Relaxed structures: LaAuGe

Films of LaAuGe with (11-20) faces were cut to different thicknesses. Each has the bulk's composition, and bare surfaces. The in-plane lattice was held at the bulk's, and all atoms relaxed.

LaAuGe (P63mc), relaxed in PBEsol (VASP):
{"group": "P6_3mc", "cell": {"a": 4.476, "c": 7.932}, "sites": [["Au", "2b", "1/3", "2/3", 0.2419], ["Ge", "2b", "1/3", "2/3", 0.7875], ["La", "2a", 0, 0, 0.0077]]}

The (11-20) surface of LaAuGe (P63mc), 4.5 Å film, relaxed in PBEsol (VASP):
12
Lattice="7.9318 0 0 0 7.7517 0 0 0 15.2379" pbc="T T F"
Ge 1.884 1.405 6.375
Ge 5.85 6.347 6.375
Au 5.852 1.219 6.533
Au 1.886 6.532 6.533
La 3.868 3.876 6.807
La 7.834 3.876 6.807
La 3.868 0 8.431
La 7.834 0 8.431
Au 1.886 2.657 8.705
Au 5.852 5.095 8.705
Ge 5.85 2.471 8.863
Ge 1.884 5.281 8.863

The (11-20) surface of LaAuGe (P63mc), 6.7 Å film, relaxed in PBEsol (VASP):
18
Lattice="7.9318 0 0 0 7.7517 0 0 0 17.4759" pbc="T T F"
Ge 1.369 1.393 6.316
Ge 5.335 6.359 6.316
Au 6.461 1.002 6.629
La 3.766 3.715 6.642
La 7.732 4.037 6.642
Au 2.495 6.75 6.629
La 4.062 0.249 8.738
Au 1.681 2.437 8.738
Ge 5.876 2.703 8.738
Ge 1.911 5.049 8.738
Au 5.646 5.315 8.738
La 0.097 7.502 8.738
Au 6.461 1.002 10.847
La 3.766 3.715 10.834
La 7.732 4.037 10.834
Au 2.495 6.75 10.847
Ge 1.369 1.393 11.16
Ge 5.335 6.359 11.16

The (11-20) surface of LaAuGe (P63mc), 9.0 Å film, relaxed in PBEsol (VASP):
24
Lattice="7.9318 0 0 0 7.7517 0 0 0 19.7139" pbc="T T F"
Ge 1.369 1.418 6.341
Ge 5.335 6.333 6.341
Au 6.403 0.916 6.645
La 3.765 3.774 6.643
La 7.73 3.978 6.643
Au 2.437 6.836 6.645
Ge 5.784 2.622 8.623
Ge 1.818 5.129 8.623
La 3.984 0.083 8.833
Au 1.904 2.468 8.758
Au 5.87 5.283 8.758
La 0.018 7.668 8.833
La 0.018 3.793 10.881
La 3.984 3.959 10.881
Au 5.87 1.408 10.956
Au 1.904 6.344 10.956
Ge 1.818 1.254 11.091
Ge 5.784 6.498 11.091
La 7.73 0.102 13.07
Au 2.437 2.96 13.069
Au 6.403 4.792 13.069
La 3.765 7.65 13.07
Ge 5.335 2.457 13.373
Ge 1.369 5.294 13.373
